Crystal record: ZrPt4Se5Te5 (P3m1)

ZrPt4Se5Te5 was derived from TiPt4Se5Te5 (P3m1; itself made from PtSe2 by substitution) by replacing Ti by Zr.

Method
Structure relaxed by rev-vdW-DF2 in the program VASP. Also run on that structure: LAK (VASP).

Computing times, on virtual CPUs of a shared server
Method | k-points | One run
rev-vdW-DF2 (VASP) | 9×9×1 | 3.2 min on 8 CPUs
LAK (VASP) | 9×9×1 | 38 min on 2 CPUs
One run is the wall time to compute the 15-atom cell from scratch, at fixed geometry with those k-points, plus any analysis of its bands, orbitals and charges, which differs between methods.

The density of states is a broadened average over interpolated bands, and can be 20% or more from the value at the Fermi level itself.

Structure
The crystal is trigonal, P3m1 (No. 156), with a = 3.919 Å, c = 26.951 Å. Its sites are Zr 1a (0, 0, 0.8078); Se 1c (2/3, 1/3, 0.1515), 1c (2/3, 1/3, 0.5336), 1b (1/3, 2/3, 0.4504), 1c (2/3, 1/3, 0.9638), 1b (1/3, 2/3, 0.8629); Te 1b (1/3, 2/3, 0.0623), 1c (2/3, 1/3, 0.3510), 1b (1/3, 2/3, 0.2512), 1c (2/3, 1/3, 0.7390), 1b (1/3, 2/3, 0.6326); Pt 1a (0, 0, 0.0111), 1a (0, 0, 0.1989), 1a (0, 0, 0.4029), 1a (0, 0, 0.5809).

Properties
Method | Formation energy (eV/atom) | Volume per atom (Å³) | Density of states within 0.4 eV of E_F (states/eV per atom)
rev-vdW-DF2 | −0.503 | 23.89 | 0.33
LAK | n/a | n/a | 0.25

It has no band gap in rev-vdW-DF2, and the states at the Fermi level are mainly Pt d, Se p and Te p.